Relaxed structures: CaPd3Ge2

One point defect at a time was put into CaPd3Ge2: Pd vacancy (12-fold site); Pd vacancy (7-fold site). The perfect cell has 36 atoms. Its lattice was held, and the atoms relaxed.

CaPd3Ge2 (P63/mmc), relaxed in r2SCAN (VASP):
{"group": "P6_3/mmc", "cell": {"a": 4.343, "c": 13.154}, "sites": [["Ca", "2b", 0, 0, 0.25], ["Ge", "4f", "1/3", "2/3", 0.1016], ["Pd", "2a", 0, 0, 0], ["Pd", "4f", "1/3", "2/3", 0.595]]}

CaPd3Ge2 (P63/mmc), relaxed in PBEsol (VASP):
{"group": "P6_3/mmc", "cell": {"a": 4.331, "c": 12.797}, "sites": [["Ca", "2b", 0, 0, 0.25], ["Ge", "4f", "1/3", "2/3", 0.6009], ["Pd", "2a", 0, 0, 0], ["Pd", "4f", "1/3", "2/3", 0.0995]]}

A neutral Pd vacancy (12-fold site) in CaPd3Ge2 (P63/mmc), 36-atom cell, relaxed in r2SCAN (VASP):
{"group": "P-31m", "cell": {"a": 7.523, "c": 13.154}, "sites": [["Ca", "2e", 0, 0, 0.2505], ["Ca", "4h", "1/3", "2/3", 0.2519], ["Ge", "6k", 0, 0.3332, 0.3966], ["Ge", "6k", 0, 0.3541, 0.1066], ["Pd", "1b", 0, 0, 0.5], ["Pd", "2c", "1/3", "2/3", 0], ["Pd", "2d", "1/3", "2/3", 0.5], ["Pd", "6k", 0, 0.3087, 0.9162], ["Pd", "6k", 0, 0.3335, 0.5927]]}

A neutral Pd vacancy (12-fold site) in CaPd3Ge2 (P63/mmc), 36-atom cell, relaxed in PBEsol (VASP):
{"group": "P-31m", "cell": {"a": 7.502, "c": 12.797}, "sites": [["Ca", "2e", 0, 0, 0.2497], ["Ca", "4h", "1/3", "2/3", 0.2511], ["Ge", "6k", 0, 0.333, 0.3964], ["Ge", "6k", 0, 0.35, 0.1073], ["Pd", "1b", 0, 0, 0.5], ["Pd", "2c", "1/3", "2/3", 0], ["Pd", "2d", "1/3", "2/3", 0.5], ["Pd", "6k", 0, 0.3135, 0.9123], ["Pd", "6k", 0, 0.3337, 0.5964]]}

A neutral Pd vacancy (7-fold site) in CaPd3Ge2 (P63/mmc), 36-atom cell, relaxed in r2SCAN (VASP):
{"group": "P31m", "cell": {"a": 7.523, "c": 13.154}, "sites": [["Ca", "3c", 0, 0.6623, 0.7507], ["Ca", "3c", 0, 0.6769, 0.2495], ["Ge", "1a", 0, 0, 0.0887], ["Ge", "1a", 0, 0, 0.4019], ["Ge", "2b", "1/3", "2/3", 0.1107], ["Ge", "2b", "1/3", "2/3", 0.3972], ["Ge", "3c", 0, 0.325, 0.9], ["Ge", "3c", 0, 0.3324, 0.6044], ["Pd", "1a", 0, 0, 0.5974], ["Pd", "2b", "1/3", "2/3", 0.5936], ["Pd", "2b", "1/3", "2/3", 0.9164], ["Pd", "3c", 0, 0.3353, 0.4065], ["Pd", "3c", 0, 0.3443, 0.0926], ["Pd", "3c", 0, 0.6688, 0.4996], ["Pd", "3c", 0, 0.6992, 0.9885]]}

A neutral Pd vacancy (7-fold site) in CaPd3Ge2 (P63/mmc), 36-atom cell, relaxed in PBEsol (VASP):
{"group": "P31m", "cell": {"a": 7.502, "c": 12.797}, "sites": [["Ca", "3c", 0, 0.6634, 0.7511], ["Ca", "3c", 0, 0.6745, 0.2489], ["Ge", "1a", 0, 0, 0.0864], ["Ge", "1a", 0, 0, 0.3999], ["Ge", "2b", "1/3", "2/3", 0.1081], ["Ge", "2b", "1/3", "2/3", 0.3973], ["Ge", "3c", 0, 0.3214, 0.9018], ["Ge", "3c", 0, 0.3324, 0.6029], ["Pd", "1a", 0, 0, 0.5985], ["Pd", "2b", "1/3", "2/3", 0.5969], ["Pd", "2b", "1/3", "2/3", 0.9105], ["Pd", "3c", 0, 0.3345, 0.4002], ["Pd", "3c", 0, 0.3399, 0.0994], ["Pd", "3c", 0, 0.6675, 0.4978], ["Pd", "3c", 0, 0.688, 0.994]]}
